Relaxed structures: Mg3Zn2O5

In Mg3Zn2O5, one Zn atom in 6 was replaced by Cu, Ga or In. All runs used one cell of 30 atoms, in which the atoms and the lattice relaxed.

Cu substituting for Zn in Mg3Zn2O5 (C2/m), 1 in 6, spin-polarized, relaxed in LDA (VASP):
30
Lattice="4.913 -4.4463 -0.0036 4.913 4.4463 -0.0036 -3.5776 0 6.2883" pbc="T T T"
O 3.569 -2.969 0.604
O 3.569 0 0.602
O 3.569 2.969 0.604
Mg 2.261 -1.481 1.276
Mg 7.173 0 1.272
Mg 2.261 1.481 1.276
O 5.836 -1.48 1.845
O 5.836 1.48 1.845
O 0.932 0 1.879
Zn 4.491 -2.967 2.504
Zn 4.481 0 2.499
Zn 4.491 2.967 2.504
O 3.131 -1.489 3.14
O -1.79 0 3.145
O 3.131 1.489 3.14
Zn 1.762 -2.958 3.783
Cu 1.777 0 3.786
Zn 1.762 2.958 3.783
O 0.406 -1.491 4.427
O 5.323 0 4.424
O 0.406 1.491 4.427
Mg 3.981 -1.478 5.008
Mg -0.916 0 5.01
Mg 3.981 1.478 5.008
O 2.678 -2.966 5.682
O 2.668 0 5.66
O 2.678 2.966 5.682
Mg 1.331 -1.482 6.277
Mg 6.248 0 6.278
Mg 1.331 1.482 6.277

Ga substituting for Zn in Mg3Zn2O5 (C2/m), 1 in 6, relaxed in LDA (VASP):
30
Lattice="4.9436 -4.4695 0.0044 4.9436 4.4695 0.0044 -3.5897 0 6.3433" pbc="T T T"
Mg 4.944 -1.497 0.018
Mg 0.002 0 -0.001
Mg 4.944 1.497 0.018
O 3.591 -2.981 0.602
O 3.593 0 0.614
O 3.591 2.981 0.602
Mg 2.284 -1.495 1.278
Mg 7.228 0 1.293
Mg 2.284 1.495 1.278
O 5.882 -1.49 1.862
O 0.965 0 1.922
O 5.882 1.49 1.862
Zn 4.507 -2.969 2.518
Zn 4.541 0 2.518
Zn 4.507 2.969 2.518
O 3.087 -1.435 3.212
O -1.779 0 3.165
O 3.087 1.435 3.212
Zn 1.781 -3.007 3.817
Ga 1.776 0 3.819
Zn 1.781 3.007 3.817
O 0.457 -1.44 4.466
O 5.354 0 4.492
O 0.457 1.44 4.466
Mg 4.028 -1.499 5.066
Mg -0.941 0 5.071
Mg 4.028 1.499 5.066
O 2.71 -2.982 5.748
O 2.677 0 5.69
O 2.71 2.982 5.748

In substituting for Zn in Mg3Zn2O5 (C2/m), 1 in 6, relaxed in LDA (VASP):
30
Lattice="4.9789 -4.4983 -0.0016 4.9789 4.4983 -0.0016 -3.623 0 6.4095" pbc="T T T"
Mg 4.976 -1.518 0.039
Mg 4.976 1.518 0.039
O 3.614 -3.004 0.611
O 3.619 0 0.62
O 3.614 3.004 0.611
Mg 2.299 -1.517 1.258
Mg 7.286 0 1.31
Mg 2.299 1.517 1.258
O 0.93 0 1.813
O 5.931 -1.505 1.889
O 5.931 1.505 1.889
Zn 4.522 -2.99 2.523
Zn 4.59 0 2.53
Zn 4.522 2.99 2.523
O 3.203 -1.534 3.184
O -1.801 0 3.211
O 3.203 1.534 3.184
In 1.774 0 3.839
Zn 1.783 -3.037 3.856
Zn 1.783 3.037 3.856
O 5.385 0 4.521
O 0.39 -1.52 4.573
O 0.39 1.52 4.573
Mg 4.059 -1.51 5.126
Mg -0.977 0 5.132
Mg 4.059 1.51 5.126
O 2.707 -2.992 5.788
O 2.737 0 5.834
O 2.707 2.992 5.788
Mg 6.32 0 6.387
